Relaxed structures: ZrN

One point defect at a time was put into ZrN: Zr vacancy; H interstitial; O interstitial. The perfect cell has 36 atoms. Its lattice was held, and the atoms relaxed.

A neutral O interstitial in ZrN (P63/mmc), 36-atom cell, relaxed in PBE (VASP):
{"group": "R3m", "cell": {"a": 9.581, "c": 16.486}, "sites": [["N", "9b", 0.2062, 0.4124, 0.6057], ["N", "9b", 0.2181, 0.109, 0.4454], ["N", "9b", 0.2206, 0.1103, 0.7784], ["N", "9b", 0.222, 0.4441, 0.7781], ["N", "9b", 0.2221, 0.111, 0.2781], ["N", "9b", 0.2222, 0.1111, 0.6111], ["O", "3a", 0, 0, 0.9939], ["Zr", "3a", 0, 0, 0.1954], ["Zr", "3a", 0, 0, 0.528], ["Zr", "3a", 0, 0, 0.8639], ["Zr", "9b", 0.1023, 0.5512, 0.6946], ["Zr", "9b", 0.1102, 0.2204, 0.6953], ["Zr", "9b", 0.1108, 0.5554, 0.0282], ["Zr", "18c", 0.0015, 0.3338, 0.1934]]}
